Relaxed structures: CsHgCl3

In CsHgCl3, every Hg atom was replaced by Ca, Cu or Pb. Each began in the structure of CsHgCl3, and the atoms and the lattice relaxed within its symmetry.

CsCuCl3 (Pm-3m), unstable to distortion according to a learned potential, relaxed in PBE (Quantum ESPRESSO):
{"group": "Pm-3m", "cell": {"a": 4.98}, "sites": [["Cl", "3c", 0, 0.5, 0.5], ["Cs", "1a", 0, 0, 0], ["Cu", "1b", 0.5, 0.5, 0.5]]}

CsPbCl3 (Pm-3m), held on the lattice of CsHgCl3, relaxed in PBE (Quantum ESPRESSO):
{"group": "Pm-3m", "cell": {"a": 5.402}, "sites": [["Cl", "3c", 0, 0.5, 0.5], ["Cs", "1a", 0, 0, 0], ["Pb", "1b", 0.5, 0.5, 0.5]]}
